Relaxed structures: AlB3N4

Hydrostatic pressure was applied to AlB3N4. The atoms and the lattice relaxed at each pressure.

AlB3N4 (Imm2), at 8 GPa, relaxed in PBE+D3(BJ) (VASP):
{"group": "Imm2", "cell": {"a": 2.613, "b": 11.59, "c": 4.677}, "sites": [["Al", "2a", 0, 0, 0.9712], ["B", "2b", 0, 0.5, 0.9773], ["B", "4d", 0, 0.251, 0.0219], ["N", "2a", 0, 0, 0.6113], ["N", "2b", 0, 0.5, 0.6874], ["N", "4d", 0, 0.2521, 0.3545]]}
